Crystal record: CdSMoO6 (P-421m)

This crystal was modelled from CdTeMoO6 (P-421m) by replacing Te by S.

rev-vdW-DF2: plane-wave DFT (VASP), gave the structure

Computing times, on virtual CPUs of a shared server
Method | k-points | One run
rev-vdW-DF2 (VASP) | 7×7×4 | 2.5 min on 8 CPUs
One run is the wall time to compute the 18-atom cell from scratch, at fixed geometry with those k-points, plus any analysis of its bands, orbitals and charges, which differs between methods.

A machine-learned potential finds that this structure, once disturbed, distorts and gains at least 98 meV per atom. The formation energy's elemental references include the S8 molecule.

data_CdSMoO6
_symmetry_space_group_name_H-M 'P-421m'
_symmetry_Int_Tables_number 113
_cell_length_a 5.262
_cell_length_b 5.262
_cell_length_c 8.632
_cell_angle_alpha 90
_cell_angle_beta 90
_cell_angle_gamma 90
loop_
_atom_site_label
_atom_site_fract_x
_atom_site_fract_y
_atom_site_fract_z
O1 0.186 0.314 0.0546
O2 0.3339 0.1661 0.3668
O3 0.2915 0.2085 0.7018
Mo1 0 0.5 0.1717
Cd1 0 0 0.5
S1 0.5 0 0.2641

Cd has 8 O at 2.27 to 2.57 Å; Mo has 4 O at 1.71 to 1.90 Å.

Property | rev-vdW-DF2
Band gap (eV) | 2.56
Formation energy (eV/atom) | −1.537
Volume per atom (Å³) | 13.28

In rev-vdW-DF2 the gap is nearly direct; the valence edge is mainly O p; the conduction edge is mainly S p, O p and Mo d.